Relaxed structures: YSc2InN4

Biaxial strain was applied to YSc2InN4 in the (001) plane. Positive strain is tensile. The atoms and the rest of the lattice relaxed, so that the only stress is the imposed one.

YSc2InN4 (P4/mmm), relaxed in LDA (VASP):
{"group": "P4/mmm", "cell": {"a": 4.592, "c": 4.601}, "sites": [["In", "1d", 0.5, 0.5, 0.5], ["N", "1a", 0, 0, 0], ["N", "1c", 0.5, 0.5, 0], ["N", "2e", 0, 0.5, 0.5], ["Sc", "2f", 0, 0.5, 0], ["Y", "1b", 0, 0, 0.5]]}

YSc2InN4 (P4/mmm), relaxed in SOGGA (VASP):
{"group": "P4/mmm", "cell": {"a": 4.619, "c": 4.628}, "sites": [["In", "1d", 0.5, 0.5, 0.5], ["N", "1a", 0, 0, 0], ["N", "1c", 0.5, 0.5, 0], ["N", "2e", 0, 0.5, 0.5], ["Sc", "2f", 0, 0.5, 0], ["Y", "1b", 0, 0, 0.5]]}

YSc2InN4 (P4/mmm), -1% biaxial strain in the (001) plane, relaxed in r2SCAN (VASP):
{"group": "P4/mmm", "cell": {"a": 4.612, "c": 4.699}, "sites": [["In", "1d", 0.5, 0.5, 0.5], ["N", "1a", 0, 0, 0], ["N", "1c", 0.5, 0.5, 0], ["N", "2e", 0, 0.5, 0.5], ["Sc", "2f", 0, 0.5, 0], ["Y", "1b", 0, 0, 0.5]]}

YSc2InN4 (P4/mmm), -1% biaxial strain in the (001) plane, relaxed in PBEsol (Quantum ESPRESSO):
{"group": "P4/mmm", "cell": {"a": 4.577, "c": 4.662}, "sites": [["In", "1d", 0.5, 0.5, 0.5], ["N", "1a", 0, 0, 0], ["N", "1c", 0.5, 0.5, 0], ["N", "2e", 0, 0.5, 0.5], ["Sc", "2f", 0, 0.5, 0], ["Y", "1b", 0, 0, 0.5]]}

YSc2InN4 (P4/mmm), -1% biaxial strain in the (001) plane, relaxed in LDA (VASP):
{"group": "P4/mmm", "cell": {"a": 4.546, "c": 4.63}, "sites": [["In", "1d", 0.5, 0.5, 0.5], ["N", "1a", 0, 0, 0], ["N", "1c", 0.5, 0.5, 0], ["N", "2e", 0, 0.5, 0.5], ["Sc", "2f", 0, 0.5, 0], ["Y", "1b", 0, 0, 0.5]]}

YSc2InN4 (P4/mmm), -1% biaxial strain in the (001) plane, relaxed in SOGGA (VASP):
{"group": "P4/mmm", "cell": {"a": 4.572, "c": 4.656}, "sites": [["In", "1d", 0.5, 0.5, 0.5], ["N", "1a", 0, 0, 0], ["N", "1c", 0.5, 0.5, 0], ["N", "2e", 0, 0.5, 0.5], ["Sc", "2f", 0, 0.5, 0], ["Y", "1b", 0, 0, 0.5]]}

YSc2InN4 (P4/mmm), +1% biaxial strain in the (001) plane, relaxed in r2SCAN (VASP):
{"group": "P4/mmm", "cell": {"a": 4.705, "c": 4.639}, "sites": [["In", "1d", 0.5, 0.5, 0.5], ["N", "1a", 0, 0, 0], ["N", "1c", 0.5, 0.5, 0], ["N", "2e", 0, 0.5, 0.5], ["Sc", "2f", 0, 0.5, 0], ["Y", "1b", 0, 0, 0.5]]}

YSc2InN4 (P4/mmm), +1% biaxial strain in the (001) plane, relaxed in PBEsol (Quantum ESPRESSO):
{"group": "P4/mmm", "cell": {"a": 4.67, "c": 4.605}, "sites": [["In", "1d", 0.5, 0.5, 0.5], ["N", "1a", 0, 0, 0], ["N", "1c", 0.5, 0.5, 0], ["N", "2e", 0, 0.5, 0.5], ["Sc", "2f", 0, 0.5, 0], ["Y", "1b", 0, 0, 0.5]]}

YSc2InN4 (P4/mmm), +1% biaxial strain in the (001) plane, relaxed in LDA (VASP):
{"group": "P4/mmm", "cell": {"a": 4.638, "c": 4.574}, "sites": [["In", "1d", 0.5, 0.5, 0.5], ["N", "1a", 0, 0, 0], ["N", "1c", 0.5, 0.5, 0], ["N", "2e", 0, 0.5, 0.5], ["Sc", "2f", 0, 0.5, 0], ["Y", "1b", 0, 0, 0.5]]}

YSc2InN4 (P4/mmm), +1% biaxial strain in the (001) plane, relaxed in SOGGA (VASP):
{"group": "P4/mmm", "cell": {"a": 4.665, "c": 4.601}, "sites": [["In", "1d", 0.5, 0.5, 0.5], ["N", "1a", 0, 0, 0], ["N", "1c", 0.5, 0.5, 0], ["N", "2e", 0, 0.5, 0.5], ["Sc", "2f", 0, 0.5, 0], ["Y", "1b", 0, 0, 0.5]]}

YSc2InN4 (P4/mmm), +2% biaxial strain in the (001) plane, relaxed in r2SCAN (VASP):
{"group": "P4/mmm", "cell": {"a": 4.752, "c": 4.611}, "sites": [["In", "1d", 0.5, 0.5, 0.5], ["N", "1a", 0, 0, 0], ["N", "1c", 0.5, 0.5, 0], ["N", "2e", 0, 0.5, 0.5], ["Sc", "2f", 0, 0.5, 0], ["Y", "1b", 0, 0, 0.5]]}

YSc2InN4 (P4/mmm), +2% biaxial strain in the (001) plane, relaxed in PBEsol (Quantum ESPRESSO):
{"group": "P4/mmm", "cell": {"a": 4.716, "c": 4.578}, "sites": [["In", "1d", 0.5, 0.5, 0.5], ["N", "1a", 0, 0, 0], ["N", "1c", 0.5, 0.5, 0], ["N", "2e", 0, 0.5, 0.5], ["Sc", "2f", 0, 0.5, 0], ["Y", "1b", 0, 0, 0.5]]}

YSc2InN4 (P4/mmm), +2% biaxial strain in the (001) plane, relaxed in LDA (VASP):
{"group": "P4/mmm", "cell": {"a": 4.684, "c": 4.549}, "sites": [["In", "1d", 0.5, 0.5, 0.5], ["N", "1a", 0, 0, 0], ["N", "1c", 0.5, 0.5, 0], ["N", "2e", 0, 0.5, 0.5], ["Sc", "2f", 0, 0.5, 0], ["Y", "1b", 0, 0, 0.5]]}

YSc2InN4 (P4/mmm), +2% biaxial strain in the (001) plane, relaxed in SOGGA (VASP):
{"group": "P4/mmm", "cell": {"a": 4.711, "c": 4.575}, "sites": [["In", "1d", 0.5, 0.5, 0.5], ["N", "1a", 0, 0, 0], ["N", "1c", 0.5, 0.5, 0], ["N", "2e", 0, 0.5, 0.5], ["Sc", "2f", 0, 0.5, 0], ["Y", "1b", 0, 0, 0.5]]}

YSc2InN4 (P4/mmm), +2% biaxial strain in the (001) plane, other dimensions held, relaxed in r2SCAN (VASP):
{"group": "P4/mmm", "cell": {"a": 4.752, "c": 4.669}, "sites": [["In", "1d", 0.5, 0.5, 0.5], ["N", "1a", 0, 0, 0], ["N", "1c", 0.5, 0.5, 0], ["N", "2e", 0, 0.5, 0.5], ["Sc", "2f", 0, 0.5, 0], ["Y", "1b", 0, 0, 0.5]]}

YSc2InN4 (P4/mmm), +2% biaxial strain in the (001) plane, other dimensions held, relaxed in PBEsol (Quantum ESPRESSO):
{"group": "P4/mmm", "cell": {"a": 4.716, "c": 4.633}, "sites": [["In", "1d", 0.5, 0.5, 0.5], ["N", "1a", 0, 0, 0], ["N", "1c", 0.5, 0.5, 0], ["N", "2e", 0, 0.5, 0.5], ["Sc", "2f", 0, 0.5, 0], ["Y", "1b", 0, 0, 0.5]]}

YSc2InN4 (P4/mmm), +2% biaxial strain in the (001) plane, other dimensions held, relaxed in LDA (VASP):
{"group": "P4/mmm", "cell": {"a": 4.684, "c": 4.602}, "sites": [["In", "1d", 0.5, 0.5, 0.5], ["N", "1a", 0, 0, 0], ["N", "1c", 0.5, 0.5, 0], ["N", "2e", 0, 0.5, 0.5], ["Sc", "2f", 0, 0.5, 0], ["Y", "1b", 0, 0, 0.5]]}

YSc2InN4 (P4/mmm), +2% biaxial strain in the (001) plane, other dimensions held, relaxed in SOGGA (VASP):
{"group": "P4/mmm", "cell": {"a": 4.711, "c": 4.628}, "sites": [["In", "1d", 0.5, 0.5, 0.5], ["N", "1a", 0, 0, 0], ["N", "1c", 0.5, 0.5, 0], ["N", "2e", 0, 0.5, 0.5], ["Sc", "2f", 0, 0.5, 0], ["Y", "1b", 0, 0, 0.5]]}
